Relaxed structures: ZnHfO3

One point defect at a time was put into ZnHfO3: Hf vacancy; O interstitial. The perfect cell has 40 atoms. Its lattice was held, and the atoms relaxed.

A neutral O interstitial in ZnHfO3 (R3c), 40-atom cell, relaxed in PBE (VASP):
41
Lattice="0.5507 -5.6921 -5.329 7.8167 0 0 0.5507 -5.6921 5.329" pbc="T T T"
Hf 4.501 -5.647 -5.278
O 2.57 -5.68 -4.661
O 5.262 -6.867 -3.806
O 7.923 -4.77 -3.578
Zn 6.813 -6.207 -2.747
Zn 2.16 -5.398 -2.74
Hf 4.247 -2.948 -2.695
Hf 7.988 -2.92 -2.662
O 6.702 -8.551 -2.046
O 3.794 -4.769 -1.842
O 6.129 -2.913 -1.849
O 1.155 -6.767 -1.716
O 4.225 -7.642 -1.015
O 0.967 -3.979 -0.971
O 3.619 -1.788 -1.046
O 1.524 -9.465 -0.925
O 6.458 -5.953 -0.815
Hf 4.506 -5.701 -0.19
Zn 6.449 -8.173 -0.119
Zn 1.997 -2.5 -0.137
Hf 0.585 -5.723 0.026
Zn 2.637 -8.188 0.052
Zn 5.892 -2.491 0.059
O 2.591 -6.08 0.585
O 5.48 -9.559 0.915
O 4.797 -3.967 0.87
O 7.991 -7.554 1.002
O 7.481 -1.743 0.987
O 7.182 -4.613 1.497
O 5.038 -6.828 1.589
O 2.25 -2.678 1.809
O 2.78 -8.56 1.999
O 0.777 -4.876 1.958
Zn 2.866 -6.264 2.577
Hf 0.337 -2.883 2.63
Hf 4.097 -2.91 2.572
Zn 5.876 -5.485 2.729
O 3.969 -4.811 3.462
O 1.375 -6.916 3.769
O 6.487 -5.734 4.555
Hf 0.617 -5.61 5.195
